Relaxed structures: BaAlSiH

In strained BaAlSiH, one Al atom in 9 was replaced by Zn, Ge or Sn. All runs used one cell of 36 atoms, in which the atoms and the lattice normal to the strained plane relaxed.

BaAlSiH (P3m1), under +0.5% of biaxial strain in the (0001) plane (on the ordered crystal's own axes), relaxed in PBE (VASP):
{"group": "P3m1", "cell": {"a": 4.35, "c": 5.186}, "sites": [["Al", "1b", "1/3", "2/3", 0.5338], ["Ba", "1a", 0, 0, 0.9973], ["H", "1b", "1/3", "2/3", 0.8697], ["Si", "1c", "2/3", "1/3", 0.4564]]}

BaAlSiH (P3m1), under +0.5% of biaxial strain in the (0001) plane (on the ordered crystal's own axes), relaxed in LAK (VASP):
{"group": "P3m1", "cell": {"a": 4.35, "c": 5.312}, "sites": [["Al", "1b", "1/3", "2/3", 0.5376], ["Ba", "1a", 0, 0, 0.9988], ["H", "1b", "1/3", "2/3", 0.8628], ["Si", "1c", "2/3", "1/3", 0.4579]]}

Zn substituting for Al in BaAlSiH (P3m1), under +0.5% of biaxial strain in the (0001) plane (on the ordered crystal's own axes), 1 in 9, spin-polarized, relaxed in PBE (VASP):
{"group": "R3m", "cell": {"a": 13.051, "c": 15.513}, "sites": [["Al", "3a", 0, 0, 0.6003], ["Al", "3a", 0, 0, 0.9337], ["Al", "18c", 0.0014, 0.3338, 0.2664], ["Ba", "9b", 0.2208, 0.1104, 0.1138], ["Ba", "9b", 0.2208, 0.1104, 0.4439], ["Ba", "9b", 0.2222, 0.1111, 0.7784], ["H", "3a", 0, 0, 0.153], ["H", "3a", 0, 0, 0.4887], ["H", "3a", 0, 0, 0.8212], ["H", "18c", 0.0006, 0.334, 0.154], ["Si", "9b", 0.1104, 0.5552, 0.6256], ["Si", "9b", 0.1111, 0.2222, 0.2924], ["Si", "9b", 0.1111, 0.5555, 0.2933], ["Zn", "3a", 0, 0, 0.2665]]}

Ge substituting for Al in BaAlSiH (P3m1), under +0.5% of biaxial strain in the (0001) plane (on the ordered crystal's own axes), 1 in 9, relaxed in PBE (VASP) (doubtful):
{"group": "R3m", "cell": {"a": 13.051, "c": 15.567}, "sites": [["Al", "3a", 0, 0, 0.5998], ["Al", "3a", 0, 0, 0.9333], ["Al", "18c", 0.0015, 0.3348, 0.5991], ["Ba", "9b", 0.2215, 0.1108, 0.7763], ["Ba", "9b", 0.2219, 0.1109, 0.4436], ["Ba", "9b", 0.2219, 0.4439, 0.7761], ["Ge", "3a", 0, 0, 0.2713], ["H", "3a", 0, 0, 0.162], ["H", "3a", 0, 0, 0.4885], ["H", "3a", 0, 0, 0.822], ["H", "18c", 0.0001, 0.333, 0.8213], ["Si", "9b", 0.1094, 0.5547, 0.9593], ["Si", "9b", 0.1109, 0.2218, 0.9609], ["Si", "9b", 0.1111, 0.2222, 0.6269]]}

Sn substituting for Al in BaAlSiH (P3m1), under +0.5% of biaxial strain in the (0001) plane (on the ordered crystal's own axes), 1 in 9, relaxed in PBE (VASP):
{"group": "R3m", "cell": {"a": 13.051, "c": 15.681}, "sites": [["Al", "3a", 0, 0, 0.5991], ["Al", "3a", 0, 0, 0.9347], ["Al", "18c", 0.0033, 0.335, 0.5988], ["Ba", "9b", 0.2196, 0.1098, 0.7766], ["Ba", "9b", 0.2211, 0.4422, 0.7746], ["Ba", "9b", 0.2218, 0.4437, 0.1113], ["H", "3a", 0, 0, 0.1502], ["H", "3a", 0, 0, 0.4883], ["H", "3a", 0, 0, 0.8243], ["H", "18c", 0.0013, 0.3341, 0.4883], ["Si", "9b", 0.0996, 0.5498, 0.9612], ["Si", "9b", 0.1109, 0.2217, 0.627], ["Si", "9b", 0.1111, 0.2221, 0.9613], ["Sn", "3a", 0, 0, 0.2736]]}

Sn substituting for Al in BaAlSiH (P3m1), under +0.5% of biaxial strain in the (0001) plane (on the ordered crystal's own axes), 1 in 9, relaxed in LAK (VASP):
{"group": "R3m", "cell": {"a": 13.051, "c": 16.046}, "sites": [["Al", "3a", 0, 0, 0.3999], ["Al", "3a", 0, 0, 0.7351], ["Al", "18c", 0.0015, 0.3364, 0.069], ["Ba", "9b", 0.1085, 0.5543, 0.8934], ["Ba", "9b", 0.1098, 0.2196, 0.5571], ["Ba", "9b", 0.1102, 0.5551, 0.5553], ["H", "3a", 0, 0, 0.1793], ["H", "3a", 0, 0, 0.507], ["H", "3a", 0, 0, 0.8427], ["H", "18c", 0.0004, 0.3325, 0.5095], ["Si", "9b", 0.2163, 0.4325, 0.706], ["Si", "9b", 0.2219, 0.1109, 0.7074], ["Si", "9b", 0.2222, 0.4444, 0.0398], ["Sn", "3a", 0, 0, 0.0598]]}
